Crystal record: AgCuHgGeTe4 (Ama2)

This crystal was built from AgCuHgGeSe4 (I-4) by rearranging the Ge and Hg atoms into a pattern of space group Ama2, then replacing Se by Te.

How was it computed?
The geometry is from r2SCAN (VASP, 500 eV cutoff) under symmetry constraints. Single-point runs followed with the hybrid HSE06 (VASP). Values from PBEsol (Quantum ESPRESSO) follow a separate relaxation.

Computing times, on virtual CPUs of a shared Intel Xeon server
Method | k-points | One run
r2SCAN (VASP) | 5×5×4 | not given
r2SCAN (GPAW) | 5×5×4 | 21 min on 8 CPUs
PBEsol (Quantum ESPRESSO) | 5×5×4 | not given
HSE06 (VASP) | 6×6×4 | not given
One run is the wall time to compute the 16-atom cell from scratch, at fixed geometry with those k-points, plus any analysis of its bands, orbitals and charges, which differs between methods. HSE06 (VASP) takes its exact exchange from every second k-point along each axis.

HSE06 tends to make a metal's bands too wide and its moments too large, so a GGA is often nearer to measurement. The density of states is a broadened average over interpolated bands, and can be 20% or more from the value at the Fermi level itself.

Where are the atoms?
The crystal is orthorhombic (Ama2). Its primitive cell in POSCAR format:
AgCuHgGeTe4
1.0
0 6.0155 -4.4157
0 6.0155 4.4157
9.2208 0 0
Cu Ge Hg Te Ag
2 2 2 8 2
Direct
0.505 0.491 0
0.991 0.005 0.5
0.5008 0.0008 0.25
0.5008 0.0008 0.75
0.9928 0.4928 0.75
0.9928 0.4928 0.25
0.3917 0.8567 0
0.8761 0.3591 0.5
0.8753 0.8943 0.2637
0.3943 0.3753 0.7637
0.3567 0.8917 0.5
0.8591 0.3761 0
0.3943 0.3753 0.2363
0.8753 0.8943 0.7363
0.0002 0.9938 0
0.4938 0.5002 0.5

What is known of its stability?
At 0 K, the machine-learned potential PET-OMat-S finds no imaginary vibration in a supercell of 64 atoms.

What does the calculation predict?
Property | Method and value
Formation energy (eV/atom) | r2SCAN gives −0.084, PBEsol gives −0.005
Volume per atom (Å³) | r2SCAN gives 30.62, PBEsol gives 29.92
Density of states within 0.4 eV of E_F (states/eV per atom) | r2SCAN gives 0.38, HSE06 gives 0.28, PBEsol gives 0.40

It has no band gap in r2SCAN. It has none in HSE06 either.